Relaxed structures: Ga6P2AsSb3

Biaxial strain was applied to Ga6P2AsSb3 in the (001) plane. Positive strain is tensile. Indices refer to the conventional cell of the ordered crystal (Pm). The atoms and the rest of the lattice relaxed, so that the only stress is the imposed one.

Ga6P2AsSb3 (Pm), relaxed in PW91 (GPAW):
{"group": "Pm", "cell": {"a": 7.238, "b": 4.182, "c": 10.238, "beta": 90.03}, "sites": [["As", "1b", 0.1633, 0.5, 0.5745], ["Ga", "1a", 0.3382, 0, 0.6471], ["Ga", "1a", 0.6856, 0, 0.3455], ["Ga", "1a", 0.9974, 0, 0.0209], ["Ga", "1b", 0.1493, 0.5, 0.3323], ["Ga", "1b", 0.5002, 0.5, 0.0001], ["Ga", "1b", 0.83, 0.5, 0.6555], ["P", "1a", 0.6713, 0, 0.5822], ["P", "1a", 0.9987, 0, 0.258], ["Sb", "1a", 0.3273, 0, 0.9101], ["Sb", "1b", 0.5015, 0.5, 0.2571], ["Sb", "1b", 0.8374, 0.5, 0.9166]]}

Ga6P2AsSb3 (Pm), relaxed in r2SCAN (VASP):
{"group": "Pm", "cell": {"a": 7.15, "b": 4.123, "c": 10.11, "beta": 90.01}, "sites": [["As", "1b", 0.162, 0.5, 0.4262], ["Ga", "1a", 0.337, 0, 0.3539], ["Ga", "1a", 0.6875, 0, 0.6534], ["Ga", "1a", 0.9977, 0, 0.9771], ["Ga", "1b", 0.1497, 0.5, 0.6678], ["Ga", "1b", 0.5009, 0.5, 0.0007], ["Ga", "1b", 0.8288, 0.5, 0.3451], ["P", "1a", 0.6703, 0, 0.4179], ["P", "1a", 0.999, 0, 0.7412], ["Sb", "1a", 0.3265, 0, 0.0902], ["Sb", "1b", 0.5025, 0.5, 0.7432], ["Sb", "1b", 0.8382, 0.5, 0.0833]]}

Ga6P2AsSb3 (Pm), -0.8% biaxial strain in the (001) plane, relaxed in PBEsol (VASP):
{"group": "Pm", "cell": {"a": 7.066, "b": 4.08, "c": 10.113, "beta": 90.02}, "sites": [["As", "1b", 0.1634, 0.5, 0.5733], ["Ga", "1a", 0.3386, 0, 0.6462], ["Ga", "1a", 0.687, 0, 0.3474], ["Ga", "1a", 0.997, 0, 0.0238], ["Ga", "1b", 0.148, 0.5, 0.3323], ["Ga", "1b", 0.5002, 0.5, 0.0003], ["Ga", "1b", 0.8303, 0.5, 0.6552], ["P", "1a", 0.6717, 0, 0.5823], ["P", "1a", 0.9985, 0, 0.2584], ["Sb", "1a", 0.3254, 0, 0.9087], ["Sb", "1b", 0.5016, 0.5, 0.2566], ["Sb", "1b", 0.8383, 0.5, 0.9157]]}

Ga6P2AsSb3 (Pm), -1.6% biaxial strain in the (001) plane, relaxed in PBEsol (VASP):
{"group": "Pm", "cell": {"a": 7.009, "b": 4.047, "c": 10.153, "beta": 90.01}, "sites": [["As", "1b", 0.1633, 0.5, 0.5725], ["Ga", "1a", 0.3381, 0, 0.6467], ["Ga", "1a", 0.6867, 0, 0.3484], ["Ga", "1a", 0.997, 0, 0.0249], ["Ga", "1b", 0.1482, 0.5, 0.3324], ["Ga", "1b", 0.5005, 0.5, 0.0006], ["Ga", "1b", 0.8304, 0.5, 0.6556], ["P", "1a", 0.6714, 0, 0.5822], ["P", "1a", 0.9983, 0, 0.2584], ["Sb", "1a", 0.3249, 0, 0.908], ["Sb", "1b", 0.5019, 0.5, 0.2556], ["Sb", "1b", 0.8391, 0.5, 0.9148]]}

Ga6P2AsSb3 (Pm), -2.4% biaxial strain in the (001) plane, relaxed in PBEsol (VASP):
{"group": "Pm", "cell": {"a": 6.952, "b": 4.014, "c": 10.194, "beta": 90.0}, "sites": [["As", "1b", 0.1634, 0.5, 0.5717], ["Ga", "1a", 0.3379, 0, 0.6473], ["Ga", "1a", 0.6864, 0, 0.3494], ["Ga", "1a", 0.9968, 0, 0.026], ["Ga", "1b", 0.1484, 0.5, 0.3327], ["Ga", "1b", 0.5008, 0.5, 0.0009], ["Ga", "1b", 0.8307, 0.5, 0.6558], ["P", "1a", 0.6713, 0, 0.582], ["P", "1a", 0.998, 0, 0.2582], ["Sb", "1a", 0.3243, 0, 0.9073], ["Sb", "1b", 0.5022, 0.5, 0.2546], ["Sb", "1b", 0.8398, 0.5, 0.9139]]}

Ga6P2AsSb3 (Pm), -2.4% biaxial strain in the (001) plane, relaxed in PW91 (GPAW):
{"group": "Pm", "cell": {"a": 7.067, "b": 4.082, "c": 10.355, "beta": 90.02}, "sites": [["As", "1b", 0.1635, 0.5, 0.5724], ["Ga", "1a", 0.3377, 0, 0.6486], ["Ga", "1a", 0.685, 0, 0.3481], ["Ga", "1a", 0.9972, 0, 0.0237], ["Ga", "1b", 0.1496, 0.5, 0.333], ["Ga", "1b", 0.5006, 0.5, 0.0012], ["Ga", "1b", 0.8307, 0.5, 0.6567], ["P", "1a", 0.6711, 0, 0.5817], ["P", "1a", 0.9982, 0, 0.2575], ["Sb", "1a", 0.3257, 0, 0.9081], ["Sb", "1b", 0.502, 0.5, 0.2546], ["Sb", "1b", 0.8388, 0.5, 0.9144]]}

Ga6P2AsSb3 (Pm), -2.4% biaxial strain in the (001) plane, relaxed in r2SCAN (VASP):
{"group": "Pm", "cell": {"a": 6.978, "b": 4.024, "c": 10.214, "beta": 90.04}, "sites": [["As", "1b", 0.1642, 0.5, 0.4283], ["Ga", "1a", 0.3384, 0, 0.3525], ["Ga", "1a", 0.6856, 0, 0.6513], ["Ga", "1a", 0.9967, 0, 0.9748], ["Ga", "1b", 0.1479, 0.5, 0.6672], ["Ga", "1b", 0.5002, 0.5, 0.9989], ["Ga", "1b", 0.832, 0.5, 0.3439], ["P", "1a", 0.6721, 0, 0.4184], ["P", "1a", 0.9975, 0, 0.742], ["Sb", "1a", 0.3251, 0, 0.0922], ["Sb", "1b", 0.5015, 0.5, 0.7452], ["Sb", "1b", 0.8389, 0.5, 0.0853]]}

Ga6P2AsSb3 (Pm), -2.4% biaxial strain in the (001) plane, other dimensions held, relaxed in PBEsol (VASP):
{"group": "Pm", "cell": {"a": 6.952, "b": 4.014, "c": 10.071, "beta": 90.01}, "sites": [["As", "1b", 0.1634, 0.5, 0.5724], ["Ga", "1a", 0.3382, 0, 0.6465], ["Ga", "1a", 0.6868, 0, 0.3489], ["Ga", "1a", 0.9967, 0, 0.0255], ["Ga", "1b", 0.1482, 0.5, 0.3323], ["Ga", "1b", 0.5005, 0.5, 0.0003], ["Ga", "1b", 0.8306, 0.5, 0.6555], ["P", "1a", 0.6715, 0, 0.5827], ["P", "1a", 0.9983, 0, 0.2587], ["Sb", "1a", 0.3242, 0, 0.9074], ["Sb", "1b", 0.502, 0.5, 0.2554], ["Sb", "1b", 0.8396, 0.5, 0.9144]]}
